Relaxed structures: BaSi2

In BaSi2, one Ba atom in 8 was replaced by Rb, Sr or La. All runs used one cell of 24 atoms, in which the atoms and the lattice relaxed.

Rb substituting for Ba in BaSi2 (P4332), 1 in 8, relaxed in r2SCAN (VASP):
{"group": "R32", "cell": {"a": 9.53, "c": 23.331}, "sites": [["Ba", "3b", 0, 0, 0.5], ["Ba", "18f", 0.0073, 0.2559, 0.7488], ["Rb", "3a", 0, 0, 0], ["Si", "6c", 0, 0, 0.1481], ["Si", "6c", 0, 0, 0.3549], ["Si", "18f", 0.0518, 0.7763, 0.6313], ["Si", "18f", 0.0548, 0.6094, 0.7994]]}

Rb substituting for Ba in BaSi2 (P4332), 1 in 8, relaxed in PBEsol (VASP):
{"group": "R32", "cell": {"a": 9.43, "c": 23.093}, "sites": [["Ba", "3b", 0, 0, 0.5], ["Ba", "18f", 0.0071, 0.2556, 0.7488], ["Rb", "3a", 0, 0, 0], ["Si", "6c", 0, 0, 0.1489], ["Si", "6c", 0, 0, 0.3542], ["Si", "18f", 0.0538, 0.7771, 0.6315], ["Si", "18f", 0.0538, 0.6073, 0.7997]]}

Sr substituting for Ba in BaSi2 (P4332), 1 in 8, relaxed in r2SCAN (VASP):
{"group": "R32", "cell": {"a": 9.485, "c": 23.296}, "sites": [["Ba", "3a", 0, 0, 0], ["Ba", "18f", 0.0012, 0.2503, 0.75], ["Si", "6c", 0, 0, 0.1464], ["Si", "6c", 0, 0, 0.3559], ["Si", "18f", 0.0512, 0.6062, 0.7991], ["Si", "18f", 0.0549, 0.6098, 0.2987], ["Sr", "3b", 0, 0, 0.5]]}

Sr substituting for Ba in BaSi2 (P4332), 1 in 8, relaxed in PBEsol (VASP):
{"group": "R32", "cell": {"a": 9.385, "c": 23.072}, "sites": [["Ba", "3a", 0, 0, 0], ["Ba", "18f", 0.0014, 0.2503, 0.75], ["Si", "6c", 0, 0, 0.147], ["Si", "6c", 0, 0, 0.3553], ["Si", "18f", 0.0505, 0.6044, 0.7993], ["Si", "18f", 0.0535, 0.6078, 0.2989], ["Sr", "3b", 0, 0, 0.5]]}

La substituting for Ba in BaSi2 (P4332), 1 in 8, relaxed in r2SCAN (VASP):
{"group": "R32", "cell": {"a": 9.46, "c": 23.291}, "sites": [["Ba", "3a", 0, 0, 0], ["Ba", "18f", 0.0053, 0.2511, 0.7487], ["La", "3b", 0, 0, 0.5], ["Si", "6c", 0, 0, 0.1472], ["Si", "6c", 0, 0, 0.3606], ["Si", "18f", 0.0484, 0.603, 0.7995], ["Si", "18f", 0.0549, 0.6113, 0.2979]]}

La substituting for Ba in BaSi2 (P4332), 1 in 8, relaxed in PBEsol (VASP):
{"group": "R32", "cell": {"a": 9.356, "c": 23.056}, "sites": [["Ba", "3a", 0, 0, 0], ["Ba", "18f", 0.005, 0.2509, 0.7488], ["La", "3b", 0, 0, 0.5], ["Si", "6c", 0, 0, 0.1476], ["Si", "6c", 0, 0, 0.3596], ["Si", "18f", 0.0479, 0.6012, 0.7997], ["Si", "18f", 0.0541, 0.6095, 0.2982]]}
